Relaxed structures: Hf2WTiO8

Biaxial strain was applied to Hf2WTiO8 in the (010) plane. Positive strain is tensile. Indices refer to the conventional cell of the ordered crystal (C2/m). The atoms and the rest of the lattice relaxed, so that the only stress is the imposed one.

Hf2WTiO8 (C2/m), -0.8% biaxial strain in the (010) plane, relaxed in PBE (Quantum ESPRESSO):
{"group": "C2/m", "cell": {"a": 9.562, "b": 6.273, "c": 4.762, "beta": 90.82}, "sites": [["Hf", "4f", 0.25, 0.25, 0.5], ["O", "4i", 0.1492, 0.5, 0.2986], ["O", "4i", 0.15, 0, 0.2921], ["O", "8j", 0.0947, 0.2452, 0.8063], ["Ti", "2b", 0, 0.5, 0], ["W", "2a", 0, 0, 0]]}

Hf2WTiO8 (C2/m), +0.8% biaxial strain in the (010) plane, relaxed in PBE (Quantum ESPRESSO):
{"group": "C2/m", "cell": {"a": 9.716, "b": 6.195, "c": 4.838, "beta": 90.82}, "sites": [["Hf", "4f", 0.25, 0.25, 0.5], ["O", "4i", 0.1488, 0, 0.2913], ["O", "4i", 0.149, 0.5, 0.2992], ["O", "8j", 0.0955, 0.2445, 0.806], ["Ti", "2b", 0, 0.5, 0], ["W", "2a", 0, 0, 0]]}

Hf2WTiO8 (C2/m), +1.6% biaxial strain in the (010) plane, relaxed in PBE (Quantum ESPRESSO):
{"group": "C2/m", "cell": {"a": 9.793, "b": 6.16, "c": 4.877, "beta": 90.82}, "sites": [["Hf", "4f", 0.25, 0.25, 0.5], ["O", "4i", 0.1484, 0, 0.291], ["O", "4i", 0.149, 0.5, 0.2997], ["O", "8j", 0.0957, 0.2442, 0.8059], ["Ti", "2b", 0, 0.5, 0], ["W", "2a", 0, 0, 0]]}

Hf2WTiO8 (C2/m), +1.6% biaxial strain in the (010) plane, other dimensions held, relaxed in PBE (Quantum ESPRESSO):
{"group": "C2/m", "cell": {"a": 9.793, "b": 6.233, "c": 4.877, "beta": 90.82}, "sites": [["Hf", "4f", 0.25, 0.25, 0.5], ["O", "4i", 0.1489, 0, 0.2918], ["O", "4i", 0.1494, 0.5, 0.3011], ["O", "8j", 0.0953, 0.2435, 0.807], ["Ti", "2b", 0, 0.5, 0], ["W", "2a", 0, 0, 0]]}
